Relaxed structures: Sc2ZrZn

In Sc2ZrZn, every Sc atom was replaced by Ti or Y. Each began in the structure of Sc2ZrZn, and the atoms and the lattice relaxed within its symmetry.

Sc2ZrZn (P4mm), relaxed in PBEsol (our DFT code):
{"group": "P4mm", "cell": {"a": 3.206, "c": 8.061}, "sites": [["Sc", "1a", 0, 0, 0.9988], ["Sc", "1b", 0.5, 0.5, 0.2967], ["Zn", "1b", 0.5, 0.5, 0.7868], ["Zr", "1a", 0, 0, 0.5619]]}

Sc2ZrZn (P4mm), relaxed in vdW-DF3-opt2 (Quantum ESPRESSO):
{"group": "P4mm", "cell": {"a": 3.217, "c": 8.077}, "sites": [["Sc", "1a", 0, 0, 0.9988], ["Sc", "1b", 0.5, 0.5, 0.2959], ["Zn", "1b", 0.5, 0.5, 0.7881], ["Zr", "1a", 0, 0, 0.5614]]}

Sc2ZrZn (P4mm), relaxed in r2SCAN+SOC (our DFT code):
{"group": "P4mm", "cell": {"a": 3.267, "c": 8.116}, "sites": [["Sc", "1a", 0, 0, 0.9945], ["Sc", "1b", 0.5, 0.5, 0.2986], ["Zn", "1b", 0.5, 0.5, 0.7869], ["Zr", "1a", 0, 0, 0.5642]]}

Ti2ZrZn (P4mm), relaxed in PBEsol (our DFT code):
{"group": "P4mm", "cell": {"a": 2.98, "c": 7.794}, "sites": [["Ti", "1a", 0, 0, 0.0281], ["Ti", "1b", 0.5, 0.5, 0.2671], ["Zn", "1b", 0.5, 0.5, 0.804], ["Zr", "1a", 0, 0, 0.5448]]}

Ti2ZrZn (P4mm), relaxed in LDA (GPAW):
{"group": "P4mm", "cell": {"a": 2.941, "c": 7.705}, "sites": [["Ti", "1a", 0, 0, 0.0277], ["Ti", "1b", 0.5, 0.5, 0.267], ["Zn", "1b", 0.5, 0.5, 0.8042], ["Zr", "1a", 0, 0, 0.5452]]}

Ti2ZrZn (P4mm), relaxed in vdW-DF3-opt2 (Quantum ESPRESSO):
{"group": "P4mm", "cell": {"a": 3.001, "c": 7.772}, "sites": [["Ti", "1a", 0, 0, 0.0273], ["Ti", "1b", 0.5, 0.5, 0.2664], ["Zn", "1b", 0.5, 0.5, 0.8052], ["Zr", "1a", 0, 0, 0.5452]]}

Ti2ZrZn (P4mm), relaxed in r2SCAN+SOC (our DFT code):
{"group": "P4mm", "cell": {"a": 3.04, "c": 7.735}, "sites": [["Ti", "1a", 0, 0, 0.0256], ["Ti", "1b", 0.5, 0.5, 0.2659], ["Zn", "1b", 0.5, 0.5, 0.806], ["Zr", "1a", 0, 0, 0.5466]]}

Y2ZrZn (P4mm), relaxed in PBEsol (our DFT code):
{"group": "P4mm", "cell": {"a": 3.405, "c": 8.324}, "sites": [["Y", "1a", 0, 0, 0.9892], ["Y", "1b", 0.5, 0.5, 0.3133], ["Zn", "1b", 0.5, 0.5, 0.7634], ["Zr", "1a", 0, 0, 0.5782]]}

Y2ZrZn (P4mm), relaxed in LDA (GPAW):
{"group": "P4mm", "cell": {"a": 3.357, "c": 8.218}, "sites": [["Y", "1a", 0, 0, 0.9896], ["Y", "1b", 0.5, 0.5, 0.3122], ["Zn", "1b", 0.5, 0.5, 0.764], ["Zr", "1a", 0, 0, 0.5783]]}

Y2ZrZn (P4mm), relaxed in vdW-DF3-opt2 (Quantum ESPRESSO):
{"group": "P4mm", "cell": {"a": 3.419, "c": 8.362}, "sites": [["Y", "1a", 0, 0, 0.9893], ["Y", "1b", 0.5, 0.5, 0.3128], ["Zn", "1b", 0.5, 0.5, 0.7638], ["Zr", "1a", 0, 0, 0.5782]]}

Y2ZrZn (P4mm), relaxed in r2SCAN+SOC (our DFT code):
{"group": "P4mm", "cell": {"a": 3.464, "c": 8.505}, "sites": [["Y", "1a", 0, 0, 0.9842], ["Y", "1b", 0.5, 0.5, 0.3174], ["Zn", "1b", 0.5, 0.5, 0.7613], ["Zr", "1a", 0, 0, 0.5812]]}

Y2ZrZn (P4mm), held on the lattice of Sc2ZrZn, relaxed in r2SCAN (our DFT code):
{"group": "P4mm", "cell": {"a": 3.268, "c": 8.11}, "sites": [["Y", "1a", 0, 0, 0.9941], ["Y", "1b", 0.5, 0.5, 0.307], ["Zn", "1b", 0.5, 0.5, 0.7684], ["Zr", "1a", 0, 0, 0.5745]]}

Y2ZrZn (P4mm), held on the lattice of Sc2ZrZn, relaxed in PBEsol (our DFT code):
{"group": "P4mm", "cell": {"a": 3.206, "c": 8.061}, "sites": [["Y", "1a", 0, 0, 0.9984], ["Y", "1b", 0.5, 0.5, 0.3033], ["Zn", "1b", 0.5, 0.5, 0.7709], ["Zr", "1a", 0, 0, 0.5714]]}

Y2ZrZn (P4mm), held on the lattice of Sc2ZrZn, relaxed in LDA (GPAW):
{"group": "P4mm", "cell": {"a": 3.152, "c": 7.984}, "sites": [["Y", "1a", 0, 0, 0.9997], ["Y", "1b", 0.5, 0.5, 0.3018], ["Zn", "1b", 0.5, 0.5, 0.772], ["Zr", "1a", 0, 0, 0.5706]]}

Y2ZrZn (P4mm), held on the lattice of Sc2ZrZn, relaxed in vdW-DF3-opt2 (Quantum ESPRESSO):
{"group": "P4mm", "cell": {"a": 3.217, "c": 8.076}, "sites": [["Y", "1a", 0, 0, 0.9982], ["Y", "1b", 0.5, 0.5, 0.3031], ["Zn", "1b", 0.5, 0.5, 0.7711], ["Zr", "1a", 0, 0, 0.5717]]}

Y2ZrZn (P4mm), held on the lattice of Sc2ZrZn, relaxed in r2SCAN+SOC (our DFT code):
{"group": "P4mm", "cell": {"a": 3.267, "c": 8.115}, "sites": [["Y", "1a", 0, 0, 0.9941], ["Y", "1b", 0.5, 0.5, 0.3071], ["Zn", "1b", 0.5, 0.5, 0.7684], ["Zr", "1a", 0, 0, 0.5745]]}
